Relaxed structures: Pb3Bi2S6

The amount of Al in Pb3Bi2S6 was varied, by putting it in place of one Pb atom (site 3 of 3) in cells of 44 and 22 atoms. In each cell the atoms and the lattice relaxed.

Pb3Bi2S6 (C2/m), relaxed in r2SCAN:
{"group": "C2/m", "cell": {"a": 13.625, "b": 4.097, "c": 21.118, "beta": 92.69}, "sites": [["Bi", "4i", 0.0971, 0, 0.1353], ["Bi", "4i", 0.1417, 0.5, 0.5493], ["Pb", "4i", 0.0758, 0, 0.3649], ["Pb", "4i", 0.1339, 0.5, 0.9536], ["Pb", "4i", 0.1769, 0, 0.7653], ["S", "2a", 0, 0, 0], ["S", "2c", 0, 0, 0.5], ["S", "4i", 0.0335, 0.5, 0.8372], ["S", "4i", 0.0637, 0.5, 0.6629], ["S", "4i", 0.1829, 0, 0.2498], ["S", "4i", 0.2313, 0.5, 0.4186], ["S", "4i", 0.2357, 0.5, 0.1031]]}

Pb3Bi2S6 (C2/m), relaxed in PBEsol:
{"group": "C2/m", "cell": {"a": 13.449, "b": 4.05, "c": 20.789, "beta": 92.93}, "sites": [["Bi", "4i", 0.0962, 0, 0.1349], ["Bi", "4i", 0.1415, 0.5, 0.5488], ["Pb", "4i", 0.0772, 0, 0.3632], ["Pb", "4i", 0.1358, 0.5, 0.955], ["Pb", "4i", 0.1712, 0, 0.7648], ["S", "2a", 0, 0, 0], ["S", "2c", 0, 0, 0.5], ["S", "4i", 0.0351, 0.5, 0.8356], ["S", "4i", 0.0655, 0.5, 0.6654], ["S", "4i", 0.1863, 0, 0.2506], ["S", "4i", 0.2277, 0.5, 0.4187], ["S", "4i", 0.2338, 0.5, 0.1004]]}

Pb3Bi2S6 (C2/m), relaxed in r2SCAN+rVV10:
{"group": "C2/m", "cell": {"a": 13.533, "b": 4.075, "c": 20.925, "beta": 92.75}, "sites": [["Bi", "4i", 0.0961, 0, 0.1352], ["Bi", "4i", 0.1413, 0.5, 0.5493], ["Pb", "4i", 0.0771, 0, 0.3642], ["Pb", "4i", 0.1355, 0.5, 0.9544], ["Pb", "4i", 0.1742, 0, 0.764], ["S", "2a", 0, 0, 0], ["S", "2c", 0, 0, 0.5], ["S", "4i", 0.0352, 0.5, 0.8363], ["S", "4i", 0.0644, 0.5, 0.6641], ["S", "4i", 0.1835, 0, 0.2503], ["S", "4i", 0.2304, 0.5, 0.4177], ["S", "4i", 0.2346, 0.5, 0.1022]]}

Pb3Bi2S6 (C2/m), relaxed in HSE06:
{"group": "C2/m", "cell": {"a": 13.617, "b": 4.088, "c": 21.144, "beta": 92.65}, "sites": [["Bi", "4i", 0.0978, 0, 0.1353], ["Bi", "4i", 0.1418, 0.5, 0.5493], ["Pb", "4i", 0.0752, 0, 0.3658], ["Pb", "4i", 0.1326, 0.5, 0.953], ["Pb", "4i", 0.1784, 0, 0.7665], ["S", "2a", 0, 0, 0], ["S", "2c", 0, 0, 0.5], ["S", "4i", 0.0323, 0.5, 0.8377], ["S", "4i", 0.0635, 0.5, 0.6619], ["S", "4i", 0.1821, 0, 0.2492], ["S", "4i", 0.232, 0.5, 0.4193], ["S", "4i", 0.2359, 0.5, 0.1033]]}

Al substituting for Pb (site 3 of 3) in Pb3Bi2S6 (C2/m), 8.33% Al, relaxed in r2SCAN (doubtful: the result may have an error that comes from the set-up or the analysis):
44
Lattice="-6.7326 2.0828 -0.0672 -0.0028 8.3218 -0.003 0.7909 -4.1534 -20.7768" pbc="T T T"
S 0.427 -3.782 -20.629
S 0.398 -0.363 -20.644
Pb -1.032 2.085 -19.863
Al -0.751 -2.067 -19.401
S -2.437 -0.401 -18.866
S -2.349 4.552 -18.778
Bi -4.66 2.113 -18.152
Bi -4.425 6.226 -18.086
S 0.433 1.958 -17.477
S 0.487 -1.981 -17.437
Pb -1.556 0.032 -15.873
Pb -1.606 4.214 -15.858
S -3.503 2.116 -15.796
S -3.518 6.255 -15.642
S -0.227 -2.07 -13.833
S -0.252 2.064 -13.844
Pb -5.094 2.091 -13.271
Pb -5.135 6.237 -13.222
S -3.119 -0.006 -12.165
S -3.104 4.163 -12.179
Bi -1.462 2.072 -11.446
Bi -1.458 6.247 -11.449
S -6.328 2.089 -10.512
S 0.375 4.154 -10.402
Bi -4.504 -0.001 -9.428
Bi -4.503 4.167 -9.437
S -2.847 2.075 -8.731
S -2.842 6.25 -8.737
Pb -0.826 0.005 -7.626
Pb -0.85 4.158 -7.62
S -5.71 4.18 -7.054
S -5.723 8.31 -7.044
S -2.4 0.005 -5.207
S -2.428 4.156 -5.166
Pb -4.314 2.062 -4.976
Pb -4.356 6.247 -4.99
S -6.324 4.242 -3.416
S -6.366 8.259 -3.356
Bi -1.399 0.047 -2.77
Bi -1.344 4.121 -2.767
S -3.37 1.978 -2.154
S -3.284 6.381 -2.055
Pb -4.933 8.333 -1.034
Pb -5.035 4.156 -0.947

Al substituting for Pb (site 3 of 3) in Pb3Bi2S6 (C2/m), 8.33% Al, relaxed in PBEsol (doubtful: the result may have an error that comes from the set-up or the analysis):
44
Lattice="-6.6362 2.0525 -0.0491 -0.0001 8.2095 -0.0001 0.829 -4.1043 -20.5073" pbc="T T T"
S 0.51 -3.773 -20.36
S 0.458 -0.348 -20.393
Pb -0.997 2.041 -19.631
Al -0.741 -2.044 -19.202
S -2.407 -0.366 -18.647
S -2.335 4.464 -18.606
Bi -4.532 2.073 -17.922
Bi -4.403 6.127 -17.852
S 0.461 -1.97 -17.211
S 0.452 1.941 -17.219
Pb -1.47 0 -15.68
Pb -1.482 4.138 -15.67
S -3.403 2.079 -15.559
S -3.412 6.148 -15.421
S -0.221 -2.049 -13.702
S -0.246 2.046 -13.708
Pb -4.983 2.06 -13.125
Pb -5.015 6.146 -13.071
S -3.096 -0.001 -11.987
S -3.084 4.103 -11.993
Bi -1.411 2.045 -11.278
Bi -1.406 6.159 -11.278
S -6.214 2.053 -10.353
S 0.397 4.103 -10.26
Bi -4.42 -0.001 -9.306
Bi -4.416 4.106 -9.309
S -2.73 2.047 -8.618
S -2.726 6.159 -8.622
Pb -0.812 0.006 -7.483
Pb -0.827 4.1 -7.476
S -5.58 4.112 -6.894
S -5.589 8.201 -6.885
S -2.379 0.012 -5.128
S -2.408 4.094 -5.107
Pb -4.318 2.038 -4.869
Pb -4.331 6.17 -4.903
S -6.177 4.156 -3.376
S -6.206 8.165 -3.318
Bi -1.319 0.047 -2.716
Bi -1.311 4.067 -2.721
S -3.249 1.975 -2.028
S -3.186 6.257 -1.974
Pb -4.887 4.097 -0.898
Pb -4.844 8.222 -0.946

Al substituting for Pb (site 3 of 3) in Pb3Bi2S6 (C2/m), 8.33% Al, relaxed in r2SCAN+rVV10 (doubtful: the result may have an error that comes from the set-up or the analysis):
44
Lattice="-6.6811 2.0712 -0.0681 -0.0018 8.2789 -0.0011 0.7782 -4.1366 -20.5884" pbc="T T T"
S 0.387 -0.362 -20.469
S 0.436 -3.782 -20.443
Pb -1.057 2.064 -19.701
Al -0.78 -2.06 -19.249
S -2.455 -0.389 -18.706
S -2.372 4.519 -18.648
Bi -4.627 2.096 -18.005
Bi -4.445 6.183 -17.929
S 0.447 -1.975 -17.275
S 0.409 1.945 -17.303
Pb -1.541 0.01 -15.716
S -3.48 2.101 -15.651
Pb -1.563 4.177 -15.708
S -3.498 6.203 -15.497
S -0.229 -2.064 -13.733
S -0.255 2.061 -13.742
Pb -5.037 2.081 -13.177
Pb -5.077 6.201 -13.114
S -3.099 -0.002 -12.079
S -3.086 4.14 -12.087
Bi -1.444 2.062 -11.342
Bi -1.438 6.214 -11.344
S -6.278 2.076 -10.419
S 0.371 4.136 -10.3
Bi -4.473 4.144 -9.35
Bi -4.477 -0.001 -9.343
S -2.816 2.066 -8.634
S -2.812 6.216 -8.636
Pb -0.84 0.006 -7.542
Pb -0.862 4.135 -7.531
S -5.66 4.153 -6.965
S -5.672 8.271 -6.955
S -2.388 0.012 -5.16
S -2.421 4.13 -5.126
Pb -4.349 6.219 -4.964
Pb -4.322 2.053 -4.931
S -6.25 4.212 -3.401
S -6.29 8.22 -3.338
Bi -1.363 0.047 -2.736
Bi -1.328 4.099 -2.738
S -3.318 1.971 -2.084
S -3.241 6.34 -2.013
Pb -4.898 8.289 -0.981
Pb -4.954 4.135 -0.927

Al substituting for Pb (site 3 of 3) in Pb3Bi2S6 (C2/m), 8.33% Al, relaxed in HSE06 (doubtful: the result may have an error that comes from the set-up or the analysis):
44
Lattice="-6.7204 2.0709 -0.0671 0.0062 8.3035 -0.0062 0.7885 -4.1356 -20.8134" pbc="T T T"
S 0.424 -3.759 -20.657
S 0.397 -0.354 -20.67
Pb -1.008 2.092 -19.886
Al -0.738 -2.052 -19.421
S -2.431 -0.392 -18.893
S -2.332 4.56 -18.808
Bi -4.645 2.105 -18.174
Bi -4.373 6.226 -18.109
S 0.494 -1.958 -17.458
S 0.45 1.95 -17.516
Pb -1.545 0.05 -15.915
Pb -1.605 4.222 -15.894
S -3.491 2.125 -15.833
S -3.492 6.258 -15.676
S -0.232 -2.055 -13.841
S -0.246 2.07 -13.85
Pb -5.09 2.093 -13.282
Pb -5.126 6.232 -13.235
S -3.111 -0.006 -12.169
S -3.096 4.154 -12.19
Bi -1.456 2.078 -11.469
Bi -1.45 6.244 -11.476
S -6.318 2.083 -10.53
S 0.382 4.146 -10.423
Bi -4.484 4.148 -9.456
Bi -4.487 -0.012 -9.445
S -2.838 2.07 -8.761
S -2.827 6.238 -8.772
Pb -0.806 -0.001 -7.656
Pb -0.829 4.144 -7.652
S -5.69 4.164 -7.089
S -5.698 8.278 -7.081
S -2.397 -0.011 -5.209
S -2.419 4.137 -5.167
Pb -4.291 2.047 -4.98
Pb -4.344 6.223 -4.979
S -6.324 4.236 -3.42
S -6.365 8.212 -3.369
Bi -1.431 0.036 -2.784
Bi -1.344 4.104 -2.788
S -3.384 1.952 -2.187
S -3.269 6.374 -2.062
Pb -4.935 8.305 -1.06
Pb -5.062 4.14 -0.955

Al substituting for Pb (site 3 of 3) in Pb3Bi2S6 (C2/m), 16.7% Al, relaxed in r2SCAN:
22
Lattice="-0.0003 -3.9253 0.0001 -7.01 1.9621 -0.1415 0.5814 0.0004 -20.5043" pbc="T T T"
S 0.252 0.003 -20.432
Al -1.17 -1.96 -19.614
S -2.506 -0.001 -18.745
Bi -5.095 -1.962 -18.086
S 0.054 -1.962 -17.52
Pb -1.996 0 -15.852
S -4.019 -1.962 -15.692
S -0.576 -1.962 -13.721
Pb -5.628 -1.963 -13.215
S -3.564 0 -12.062
Bi -1.762 -1.963 -11.344
S 0.18 0 -10.306
Bi -4.924 -0.001 -9.403
S -3.14 -1.964 -8.562
Pb -1.136 -0.001 -7.431
S -6.11 -0.002 -6.993
Pb -4.587 -1.966 -5.259
S -2.551 -0.003 -4.987
S -6.24 0 -3.301
Bi -1.117 0.001 -2.644
S -2.871 -1.961 -1.277
Pb -4.911 0.001 -0.766

Al substituting for Pb (site 3 of 3) in Pb3Bi2S6 (C2/m), 16.7% Al, relaxed in PBEsol:
22
Lattice="-0.0001 -3.8844 0.0002 -6.8969 1.942 -0.1344 0.589 0.0008 -20.3151" pbc="T T T"
S 0.261 0.001 -20.228
Al -1.143 -1.94 -19.428
S -2.491 0 -18.565
Bi -4.945 -1.942 -17.905
S 0.07 -1.941 -17.34
Pb -1.857 0 -15.67
S -3.892 -1.942 -15.505
S -0.566 -1.942 -13.646
Pb -5.504 -1.942 -13.118
S -3.545 0 -11.962
Bi -1.723 -1.942 -11.226
S 0.178 0 -10.207
Bi -4.82 0 -9.344
S -3.004 -1.942 -8.538
Pb -1.098 0 -7.364
S -5.97 0 -6.903
Pb -4.586 -1.943 -5.138
S -2.535 -0.001 -4.949
S -6.138 0 -3.28
Bi -1.151 0 -2.629
S -2.85 -1.942 -1.278
Pb -4.886 0.001 -0.744

Al substituting for Pb (site 3 of 3) in Pb3Bi2S6 (C2/m), 16.7% Al, relaxed in r2SCAN+rVV10:
22
Lattice="-0.0001 -3.9018 0.0001 -6.9725 1.9506 -0.1545 0.5368 0.0004 -20.3305" pbc="T T T"
S 0.197 0.002 -20.252
Al -1.219 -1.949 -19.443
S -2.554 0 -18.58
Bi -5.093 -1.949 -17.94
S 0.012 -1.949 -17.349
Pb -1.982 0.001 -15.684
S -4.021 -1.95 -15.551
S -0.589 -1.951 -13.639
Pb -5.596 -1.951 -13.13
S -3.565 0 -12.005
Bi -1.765 -1.952 -11.256
S 0.155 -0.001 -10.212
Bi -4.908 -0.001 -9.344
S -3.122 -1.952 -8.499
Pb -1.138 -0.001 -7.38
S -6.082 -0.002 -6.935
Pb -4.597 -1.952 -5.198
S -2.551 -0.002 -4.951
S -6.203 0 -3.299
Bi -1.14 0 -2.635
S -2.877 -1.95 -1.292
Pb -4.917 0.001 -0.771
